Relaxed structures: Ta2W3CN4

In Ta2W3CN4, one C atom in 4 was replaced by O, P or S. All runs used one cell of 40 atoms, in which the atoms and the lattice relaxed.

Ta2W3CN4 (P-6m2), relaxed in PBEsol (VASP):
{"group": "P-6m2", "cell": {"a": 2.904, "c": 14.303}, "sites": [["C", "1c", "1/3", "2/3", 0], ["N", "2h", "1/3", "2/3", 0.2077], ["N", "2h", "1/3", "2/3", 0.4003], ["Ta", "2i", "2/3", "1/3", 0.1002], ["W", "1f", "2/3", "1/3", 0.5], ["W", "2i", "2/3", "1/3", 0.3023]]}

Ta2W3CN4 (P-6m2), relaxed in rSCAN (VASP):
{"group": "P-6m2", "cell": {"a": 2.912, "c": 14.323}, "sites": [["C", "1c", "1/3", "2/3", 0], ["N", "2h", "1/3", "2/3", 0.2095], ["N", "2h", "1/3", "2/3", 0.4014], ["Ta", "2i", "2/3", "1/3", 0.1001], ["W", "1f", "2/3", "1/3", 0.5], ["W", "2i", "2/3", "1/3", 0.3031]]}

O substituting for C in Ta2W3CN4 (P-6m2), 1 in 4, relaxed in PBEsol (VASP):
{"group": "P-6m2", "cell": {"a": 5.79, "c": 14.342}, "sites": [["C", "3j", 0.0004, 0.5002, 0], ["N", "2g", 0, 0, 0.2053], ["N", "2g", 0, 0, 0.3993], ["N", "6n", 0.0002, 0.5001, 0.3991], ["N", "6n", 0.0016, 0.5008, 0.2054], ["O", "1a", 0, 0, 0], ["Ta", "2i", "2/3", "1/3", 0.1006], ["Ta", "6n", 0.1685, 0.337, 0.1018], ["W", "1f", "2/3", "1/3", 0.5], ["W", "2i", "2/3", "1/3", 0.3023], ["W", "3k", 0.1662, 0.3323, 0.5], ["W", "6n", 0.1662, 0.3324, 0.3021]]}

O substituting for C in Ta2W3CN4 (P-6m2), 1 in 4, relaxed in rSCAN (VASP):
{"group": "P-6m2", "cell": {"a": 5.803, "c": 14.363}, "sites": [["C", "3j", 0.0004, 0.5002, 0], ["N", "2g", 0, 0, 0.2065], ["N", "2g", 0, 0, 0.3999], ["N", "6n", 0.0002, 0.5001, 0.3998], ["N", "6n", 0.0016, 0.5008, 0.2065], ["O", "1a", 0, 0, 0], ["Ta", "2i", "2/3", "1/3", 0.1006], ["Ta", "6n", 0.1686, 0.3372, 0.102], ["W", "1f", "2/3", "1/3", 0.5], ["W", "2i", "2/3", "1/3", 0.3028], ["W", "3k", 0.1659, 0.3318, 0.5], ["W", "6n", 0.1661, 0.3323, 0.3026]]}

P substituting for C in Ta2W3CN4 (P-6m2), 1 in 4, relaxed in PBEsol (VASP):
{"group": "P-6m2", "cell": {"a": 5.837, "c": 14.432}, "sites": [["C", "3j", 0.0024, 0.5012, 0], ["N", "2g", 0, 0, 0.211], ["N", "2g", 0, 0, 0.4016], ["N", "6n", 0.0002, 0.5001, 0.4014], ["N", "6n", 0.5016, 0.0032, 0.2106], ["P", "1a", 0, 0, 0], ["Ta", "2i", "2/3", "1/3", 0.0999], ["Ta", "6n", 0.173, 0.346, 0.1063], ["W", "1f", "2/3", "1/3", 0.5], ["W", "2i", "2/3", "1/3", 0.3043], ["W", "3k", 0.1656, 0.3311, 0.5], ["W", "6n", 0.1663, 0.3325, 0.3047]]}

P substituting for C in Ta2W3CN4 (P-6m2), 1 in 4, relaxed in rSCAN (VASP):
{"group": "P-6m2", "cell": {"a": 5.852, "c": 14.449}, "sites": [["C", "3j", 0.0022, 0.5011, 0], ["N", "2g", 0, 0, 0.2124], ["N", "2g", 0, 0, 0.4023], ["N", "6n", 0.0001, 0.5, 0.402], ["N", "6n", 0.5014, 0.0027, 0.2117], ["P", "1a", 0, 0, 0], ["Ta", "2i", "2/3", "1/3", 0.0997], ["Ta", "6n", 0.1729, 0.3458, 0.1061], ["W", "1f", "2/3", "1/3", 0.5], ["W", "2i", "2/3", "1/3", 0.3049], ["W", "3k", 0.1653, 0.3306, 0.5], ["W", "6n", 0.1662, 0.3325, 0.3052]]}

S substituting for C in Ta2W3CN4 (P-6m2), 1 in 4, relaxed in PBEsol (VASP):
{"group": "P-6m2", "cell": {"a": 5.83, "c": 14.421}, "sites": [["C", "3j", 0.0024, 0.5012, 0], ["N", "2g", 0, 0, 0.2097], ["N", "2g", 0, 0, 0.4013], ["N", "6n", 0.0003, 0.5001, 0.4008], ["N", "6n", 0.5011, 0.0023, 0.209], ["S", "1a", 0, 0, 0], ["Ta", "2i", "2/3", "1/3", 0.1003], ["Ta", "6n", 0.1727, 0.3455, 0.106], ["W", "1f", "2/3", "1/3", 0.5], ["W", "2i", "2/3", "1/3", 0.304], ["W", "3k", 0.1659, 0.3319, 0.5], ["W", "6n", 0.1663, 0.3325, 0.3044]]}

S substituting for C in Ta2W3CN4 (P-6m2), 1 in 4, relaxed in rSCAN (VASP):
{"group": "P-6m2", "cell": {"a": 5.845, "c": 14.44}, "sites": [["C", "3j", 0.0023, 0.5012, 0], ["N", "2g", 0, 0, 0.2111], ["N", "2g", 0, 0, 0.4019], ["N", "6n", 0.0001, 0.5001, 0.4015], ["N", "6n", 0.5009, 0.0019, 0.21], ["S", "1a", 0, 0, 0], ["Ta", "2i", "2/3", "1/3", 0.1002], ["Ta", "6n", 0.1727, 0.3455, 0.106], ["W", "1f", "2/3", "1/3", 0.5], ["W", "2i", "2/3", "1/3", 0.3044], ["W", "3k", 0.1658, 0.3317, 0.5], ["W", "6n", 0.1663, 0.3326, 0.3048]]}
